Relaxed structures: Ga5Al3P8

In Ga5Al3P8, one P atom in 16 (site 1 of 8) was replaced by N, Si or Sn. All runs used one cell of 32 atoms, in which the atoms and the lattice relaxed.

Ga5Al3P8 (Pm), relaxed in r2SCAN:
{"group": "Pm", "cell": {"a": 6.692, "b": 3.864, "c": 12.805, "beta": 100.04}, "sites": [["Al", "1a", 0.5005, 0, 0.5003], ["Al", "1a", 0.7501, 0, 0.25], ["Al", "1b", 0.2498, 0.5, 0.2499], ["Ga", "1a", 0.2497, 0, 0.7502], ["Ga", "1a", 0.9998, 0, 0.9995], ["Ga", "1b", 0.0001, 0.5, 0.5006], ["Ga", "1b", 0.4998, 0.5, 0.9995], ["Ga", "1b", 0.7503, 0.5, 0.7504], ["P", "1a", 0.1877, 0, 0.5628], ["P", "1a", 0.4375, 0, 0.3124], ["P", "1a", 0.6874, 0, 0.0621], ["P", "1a", 0.9374, 0, 0.8125], ["P", "1b", 0.1872, 0.5, 0.0621], ["P", "1b", 0.4373, 0.5, 0.8123], ["P", "1b", 0.6877, 0.5, 0.5629], ["P", "1b", 0.9375, 0.5, 0.3126]]}

Ga5Al3P8 (Pm), relaxed in PBEsol:
{"group": "Pm", "cell": {"a": 6.679, "b": 3.856, "c": 12.777, "beta": 100.04}, "sites": [["Al", "1a", 0.5005, 0, 0.5004], ["Al", "1a", 0.7502, 0, 0.2499], ["Al", "1b", 0.2497, 0.5, 0.2497], ["Ga", "1a", 0.2497, 0, 0.7503], ["Ga", "1a", 0.9998, 0, 0.9994], ["Ga", "1b", 0.0002, 0.5, 0.5007], ["Ga", "1b", 0.4997, 0.5, 0.9994], ["Ga", "1b", 0.7503, 0.5, 0.7505], ["P", "1a", 0.1875, 0, 0.563], ["P", "1a", 0.4374, 0, 0.3123], ["P", "1a", 0.6874, 0, 0.0619], ["P", "1a", 0.9374, 0, 0.8125], ["P", "1b", 0.1871, 0.5, 0.0618], ["P", "1b", 0.4373, 0.5, 0.8122], ["P", "1b", 0.6881, 0.5, 0.5631], ["P", "1b", 0.9376, 0.5, 0.3128]]}

Ga5Al3P8 (Pm), relaxed in r2SCAN+rVV10:
{"group": "Pm", "cell": {"a": 6.676, "b": 3.855, "c": 12.774, "beta": 100.04}, "sites": [["Al", "1a", 0.5006, 0, 0.5004], ["Al", "1a", 0.7501, 0, 0.25], ["Al", "1b", 0.2498, 0.5, 0.2498], ["Ga", "1a", 0.2497, 0, 0.7503], ["Ga", "1a", 0.9998, 0, 0.9994], ["Ga", "1b", 0.0002, 0.5, 0.5007], ["Ga", "1b", 0.4997, 0.5, 0.9994], ["Ga", "1b", 0.7503, 0.5, 0.7505], ["P", "1a", 0.1877, 0, 0.5629], ["P", "1a", 0.4374, 0, 0.3124], ["P", "1a", 0.6874, 0, 0.062], ["P", "1a", 0.9374, 0, 0.8125], ["P", "1b", 0.1872, 0.5, 0.0619], ["P", "1b", 0.4373, 0.5, 0.8123], ["P", "1b", 0.6878, 0.5, 0.563], ["P", "1b", 0.9376, 0.5, 0.3127]]}

Ga5Al3P8 (Pm), relaxed in HSE06:
{"group": "Pm", "cell": {"a": 6.698, "b": 3.868, "c": 12.828, "beta": 100.03}, "sites": [["Al", "1a", 0.5003, 0, 0.5], ["Al", "1a", 0.7501, 0, 0.25], ["Al", "1b", 0.25, 0.5, 0.25], ["Ga", "1a", 0.2499, 0, 0.7501], ["Ga", "1a", 0.9999, 0, 0.9998], ["Ga", "1b", 0.0001, 0.5, 0.5003], ["Ga", "1b", 0.4999, 0.5, 0.9998], ["Ga", "1b", 0.7501, 0.5, 0.7502], ["P", "1a", 0.188, 0, 0.5626], ["P", "1a", 0.4375, 0, 0.3124], ["P", "1a", 0.6875, 0, 0.0625], ["P", "1a", 0.9374, 0, 0.8125], ["P", "1b", 0.1874, 0.5, 0.0625], ["P", "1b", 0.4374, 0.5, 0.8125], ["P", "1b", 0.6871, 0.5, 0.5626], ["P", "1b", 0.9374, 0.5, 0.3123]]}

Ga5Al3P8 (Pm), relaxed in PBE0:
{"group": "Pm", "cell": {"a": 6.693, "b": 3.865, "c": 12.82, "beta": 100.03}, "sites": [["Al", "1a", 0.5003, 0, 0.5001], ["Al", "1a", 0.7501, 0, 0.25], ["Al", "1b", 0.2499, 0.5, 0.2499], ["Ga", "1a", 0.2499, 0, 0.7502], ["Ga", "1a", 0.9999, 0, 0.9997], ["Ga", "1b", 0.0001, 0.5, 0.5004], ["Ga", "1b", 0.4999, 0.5, 0.9997], ["Ga", "1b", 0.7501, 0.5, 0.7502], ["P", "1a", 0.1879, 0, 0.5627], ["P", "1a", 0.4375, 0, 0.3124], ["P", "1a", 0.6875, 0, 0.0624], ["P", "1a", 0.9374, 0, 0.8125], ["P", "1b", 0.1874, 0.5, 0.0624], ["P", "1b", 0.4374, 0.5, 0.8124], ["P", "1b", 0.6872, 0.5, 0.5626], ["P", "1b", 0.9375, 0.5, 0.3124]]}

N substituting for P (site 1 of 8) in Ga5Al3P8 (Pm), 1 in 16, relaxed in r2SCAN:
32
Lattice="-6.614 3.8224 -0.0017 -6.614 -3.8224 -0.0017 4.4126 0 12.4667" pbc="T T T"
P -5.511 -1.913 0.767
P -8.817 0 0.786
P -2.201 0 0.768
P -5.511 1.913 0.767
Al -5.508 -1.916 3.117
Al -2.205 0 3.117
Al -5.508 1.916 3.117
Al -8.826 0 3.215
P -4.41 0 3.905
P -7.696 -1.945 3.959
P -11.067 0 3.982
P -7.696 1.945 3.959
Ga -0.994 -1.728 6.331
Al -4.392 0 6.266
Ga -0.994 1.728 6.331
Al 1.914 0 6.359
P -3.308 -1.932 7.008
P -6.607 0 7.018
N 0.037 0 7.004
P -3.308 1.932 7.008
Ga 0.006 0 9.058
Ga -3.305 -1.901 9.339
Ga -6.599 0 9.346
Ga -3.305 1.901 9.339
P -5.527 -1.948 10.06
P -8.815 0 10.112
P -2.156 0 10.058
P -5.527 1.948 10.06
Ga 1.1 -1.897 12.428
Ga -8.813 0 12.441
Ga -2.182 0 12.426
Ga 1.1 1.897 12.428

N substituting for P (site 1 of 8) in Ga5Al3P8 (Pm), 1 in 16, relaxed in PBEsol:
32
Lattice="-6.6023 3.8144 -0.0013 -6.6023 -3.8144 -0.0013 4.404 0 12.4392" pbc="T T T"
P -5.502 -1.909 0.762
P -8.802 0 0.785
P -2.196 0 0.763
P -5.502 1.909 0.762
Al -5.498 -1.913 3.108
Al -2.201 0 3.109
Al -5.498 1.913 3.108
Al -8.81 0 3.212
P -4.402 0 3.898
P -7.681 -1.942 3.955
P -11.047 0 3.979
P -7.681 1.942 3.955
Ga -0.989 -1.72 6.321
Al -4.383 0 6.256
Al 1.905 0 6.35
Ga -0.989 1.72 6.321
P -3.298 -1.934 6.991
P -6.599 0 7.001
N 0.027 0 6.991
P -3.298 1.934 6.991
Ga 0.002 0 9.038
Ga -3.301 -1.897 9.318
Ga -6.588 0 9.326
Ga -3.301 1.897 9.318
P -5.518 -1.946 10.037
P -2.153 0 10.037
P -5.518 1.946 10.037
P -8.8 0 10.088
Ga 1.097 -1.893 12.399
Ga -8.798 0 12.412
Ga -2.181 0 12.399
Ga 1.097 1.893 12.399

N substituting for P (site 1 of 8) in Ga5Al3P8 (Pm), 1 in 16, relaxed in r2SCAN+rVV10:
32
Lattice="-6.5987 3.8131 -0.0015 -6.5987 -3.8131 -0.0015 4.402 0 12.4373" pbc="T T T"
P -5.499 -1.908 0.764
P -8.797 0 0.784
P -2.196 0 0.765
P -5.499 1.908 0.764
Al -5.495 -1.912 3.108
Al -2.199 0 3.109
Al -5.495 1.912 3.108
Al -8.805 0 3.209
P -4.4 0 3.896
P -7.678 -1.94 3.952
P -11.041 0 3.974
P -7.678 1.94 3.952
Ga -0.991 -1.722 6.318
Al -4.382 0 6.252
Al 1.908 0 6.346
Ga -0.991 1.722 6.318
P -3.298 -1.929 6.992
P -6.594 0 7.001
N 0.034 0 6.988
P -3.298 1.929 6.992
Ga 0.004 0 9.035
Ga -3.298 -1.897 9.318
Ga -6.585 0 9.325
Ga -3.298 1.897 9.318
P -5.515 -1.944 10.036
P -2.151 0 10.035
P -5.515 1.944 10.036
P -8.795 0 10.088
Ga 1.097 -1.893 12.397
Ga -8.793 0 12.411
Ga -2.178 0 12.396
Ga 1.097 1.893 12.397

N substituting for P (site 1 of 8) in Ga5Al3P8 (Pm), 1 in 16, relaxed in HSE06:
32
Lattice="-6.6185 3.8253 -0.002 -6.6185 -3.8253 -0.002 4.4161 0 12.4865" pbc="T T T"
P -5.515 -1.914 0.773
P -8.824 0 0.793
P -2.203 0 0.774
P -5.515 1.914 0.773
Al -5.511 -1.917 3.123
Al -2.206 0 3.123
Al -5.511 1.917 3.123
Al -8.832 0 3.222
P -4.413 0 3.912
P -7.701 -1.947 3.963
P -11.075 0 3.989
P -7.701 1.947 3.963
Ga -0.99 -1.725 6.339
Al -4.396 0 6.274
Ga -0.99 1.725 6.339
Al 1.912 0 6.367
P -3.311 -1.934 7.014
P -6.611 0 7.024
N 0.035 0 7.013
P -3.311 1.934 7.014
Ga 0.008 0 9.065
Ga -3.308 -1.902 9.35
Ga -3.308 1.902 9.35
Ga -6.602 0 9.359
P -5.531 -1.951 10.076
P -8.821 0 10.127
P -2.155 0 10.073
P -5.531 1.951 10.076
Ga -2.184 0 12.449
Ga 1.101 -1.899 12.451
Ga -8.818 0 12.463
Ga 1.101 1.899 12.451

N substituting for P (site 1 of 8) in Ga5Al3P8 (Pm), 1 in 16, relaxed in PBE0:
32
Lattice="-6.6134 3.8223 -0.0018 -6.6134 -3.8223 -0.0018 4.4124 0 12.4793" pbc="T T T"
P -5.511 -1.913 0.772
P -8.817 0 0.792
P -2.201 0 0.773
P -5.511 1.913 0.772
Al -5.507 -1.916 3.121
Al -2.205 0 3.121
Al -5.507 1.916 3.121
Al -8.825 0 3.22
P -4.41 0 3.91
P -7.695 -1.945 3.962
P -11.067 0 3.987
P -7.695 1.945 3.962
Ga -0.99 -1.724 6.336
Al -4.392 0 6.271
Ga -0.99 1.724 6.336
Al 1.91 0 6.364
P -3.308 -1.932 7.011
P -6.606 0 7.021
N 0.034 0 7.01
P -3.308 1.932 7.011
Ga 0.007 0 9.06
Ga -3.306 -1.9 9.345
Ga -3.306 1.9 9.345
Ga -6.598 0 9.354
P -5.527 -1.949 10.071
P -8.815 0 10.121
P -2.154 0 10.068
P -5.527 1.949 10.071
Ga 1.1 -1.898 12.443
Ga -2.183 0 12.441
Ga 1.1 1.898 12.443
Ga -8.812 0 12.455

Si substituting for P (site 1 of 8) in Ga5Al3P8 (Pm), 1 in 16, spin-polarized, relaxed in r2SCAN:
32
Lattice="-6.6808 3.8719 0.0041 -6.6808 -3.8719 0.0041 4.4461 0 12.6812" pbc="T T T"
Ga -10.019 -1.931 0.006
Ga -6.687 0 0.003
Ga -10.019 1.931 0.006
P -5.571 -1.935 0.793
P -8.909 0 0.794
P -2.23 0 0.793
P -5.571 1.935 0.793
Al -8.907 0 3.147
Al -5.574 -1.932 3.166
Al -2.229 0 3.169
Al -5.574 1.932 3.166
P -11.131 0 3.94
P -7.806 -1.925 3.953
P -4.459 0 3.968
P -7.806 1.925 3.953
Ga -7.789 -1.927 6.322
Al -11.084 0 6.302
Al -4.461 0 6.344
Ga -7.789 1.927 6.322
P -6.693 0 7.147
P -3.344 -1.931 7.153
Si -0.013 0 7.177
P -3.344 1.931 7.153
Ga -3.348 -1.934 9.53
Ga -6.687 0 9.524
Ga -0.006 0 9.534
Ga -3.348 1.934 9.53
P -5.576 -1.932 10.333
P -8.916 0 10.317
P -2.24 0 10.332
P -5.576 1.932 10.333
Ga 4.445 0 12.676

Si substituting for P (site 1 of 8) in Ga5Al3P8 (Pm), 1 in 16, spin-polarized, relaxed in PBEsol:
32
Lattice="-6.6662 3.8635 0.0041 -6.6662 -3.8635 0.0041 4.4364 0 12.6629" pbc="T T T"
P -5.559 -1.93 0.789
P -8.889 0 0.79
P -2.226 0 0.789
P -5.559 1.93 0.789
Al -8.887 0 3.138
Al -5.563 -1.927 3.159
Al -2.223 0 3.161
Al -5.563 1.927 3.159
P -11.106 0 3.934
P -7.791 -1.921 3.952
P -4.45 0 3.964
P -7.791 1.921 3.952
Ga -7.773 -1.925 6.317
Al -11.062 0 6.295
Al -4.453 0 6.337
Ga -7.773 1.925 6.317
P -3.333 -1.927 7.147
P -6.684 0 7.14
P -3.333 1.927 7.147
Si -0.01 0 7.167
Ga -3.341 -1.929 9.518
Ga -6.671 0 9.511
Ga -0.004 0 9.52
Ga -3.341 1.929 9.518
P -5.564 -1.928 10.318
P -8.896 0 10.303
P -2.233 0 10.317
P -5.564 1.928 10.318
Ga -5.56 -1.926 12.667
Ga -2.236 0 12.663
Ga 4.435 0 12.656
Ga -5.56 1.926 12.667

Si substituting for P (site 1 of 8) in Ga5Al3P8 (Pm), 1 in 16, spin-polarized, relaxed in r2SCAN+rVV10:
32
Lattice="-6.6643 3.86 0.0029 -6.6643 -3.86 0.0029 4.4374 0 12.6629" pbc="T T T"
P -5.557 -1.929 0.79
P -8.887 0 0.791
P -2.225 0 0.79
P -5.557 1.929 0.79
Al -8.885 0 3.137
Al -5.56 -1.926 3.158
Al -2.223 0 3.161
Al -5.56 1.926 3.158
P -7.787 -1.919 3.948
P -11.103 0 3.933
P -7.787 1.919 3.948
P -4.448 0 3.963
Ga -7.771 -1.921 6.31
Al -11.055 0 6.29
Al -4.449 0 6.334
Ga -7.771 1.921 6.31
P -3.333 -1.925 7.145
P -6.677 0 7.139
P -3.333 1.925 7.145
Si -0.01 0 7.17
Ga -3.338 -1.928 9.517
Ga -6.668 0 9.51
Ga -0.004 0 9.521
Ga -3.338 1.928 9.517
P -5.56 -1.926 10.318
P -8.892 0 10.301
P -2.232 0 10.318
P -5.56 1.926 10.318
Ga -5.557 -1.924 12.665
Ga -2.233 0 12.662
Ga 4.436 0 12.656
Ga -5.557 1.924 12.665

Sn substituting for P (site 1 of 8) in Ga5Al3P8 (Pm), 1 in 16, spin-polarized, relaxed in r2SCAN:
32
Lattice="-6.7143 3.8882 0.0041 -6.7143 -3.8882 0.0041 4.4685 0 12.7815" pbc="T T T"
Ga -10.065 -1.928 0.023
Ga -6.732 0 0.018
Ga -0.003 0 0.002
Ga -10.065 1.928 0.023
P -5.599 -1.942 0.801
P -8.953 0 0.801
P -2.244 0 0.801
P -5.599 1.942 0.801
Al -8.951 0 3.127
Al -5.601 -1.937 3.182
Al -2.245 0 3.184
Al -5.601 1.937 3.182
P -7.853 -1.921 3.947
P -11.169 0 3.929
P -7.853 1.921 3.947
P -4.482 0 3.995
Ga -7.891 -1.841 6.307
Al -11.009 0 6.279
Ga -7.891 1.841 6.307
Al -4.488 0 6.377
P -3.366 -1.933 7.212
P -6.725 0 7.205
P -3.366 1.933 7.212
Sn 0.019 0 7.259
Ga -3.365 -1.947 9.619
Ga -6.728 0 9.611
Ga -3.365 1.947 9.619
Ga -0.01 0 9.781
P -8.963 0 10.407
P -2.273 0 10.448
P -5.595 -1.922 10.452
P -5.595 1.922 10.452

Sn substituting for P (site 1 of 8) in Ga5Al3P8 (Pm), 1 in 16, spin-polarized, relaxed in PBEsol:
32
Lattice="-6.6972 3.8794 0.004 -6.6972 -3.8794 0.004 4.4573 0 12.755" pbc="T T T"
Ga -10.039 -1.924 0.022
Ga -6.714 0 0.016
Ga -0.003 0 0.001
Ga -10.039 1.924 0.022
P -5.585 -1.937 0.795
P -8.929 0 0.795
P -2.239 0 0.796
P -5.585 1.937 0.795
Al -8.927 0 3.117
Al -5.588 -1.932 3.174
Al -2.239 0 3.176
Al -5.588 1.932 3.174
P -7.835 -1.917 3.941
P -11.142 0 3.917
P -7.835 1.917 3.941
P -4.471 0 3.987
Ga -7.87 -1.839 6.295
Al -10.977 0 6.263
Ga -7.87 1.839 6.295
Al -4.479 0 6.366
P -3.355 -1.927 7.203
P -6.712 0 7.194
Sn 0.023 0 7.246
P -3.355 1.927 7.203
Ga -3.356 -1.943 9.599
Ga -6.711 0 9.59
Ga -3.356 1.943 9.599
Ga -0.008 0 9.764
P -5.58 -1.917 10.429
P -8.94 0 10.387
P -2.267 0 10.425
P -5.58 1.917 10.429

Sn substituting for P (site 1 of 8) in Ga5Al3P8 (Pm), 1 in 16, spin-polarized, relaxed in r2SCAN+rVV10:
32
Lattice="-6.6972 3.8777 0.0037 -6.6972 -3.8777 0.0037 4.4578 0 12.7507" pbc="T T T"
Ga -10.039 -1.923 0.021
Ga -6.715 0 0.016
Ga -0.003 0 0
Ga -10.039 1.923 0.021
P -5.585 -1.937 0.796
P -8.93 0 0.797
P -2.238 0 0.797
P -5.585 1.937 0.796
Al -8.928 0 3.118
Al -5.587 -1.931 3.173
Al -2.239 0 3.175
Al -5.587 1.931 3.173
P -7.833 -1.916 3.938
P -11.141 0 3.919
P -7.833 1.916 3.938
P -4.471 0 3.986
Ga -7.871 -1.837 6.292
Al -10.98 0 6.263
Ga -7.871 1.837 6.292
Al -4.477 0 6.363
P -3.356 -1.927 7.197
P -6.708 0 7.19
Sn 0.021 0 7.244
P -3.356 1.927 7.197
Ga -3.356 -1.942 9.595
Ga -6.711 0 9.587
Ga -3.356 1.942 9.595
Ga -0.009 0 9.76
P -5.58 -1.916 10.426
P -8.939 0 10.381
P -2.267 0 10.422
P -5.58 1.916 10.426
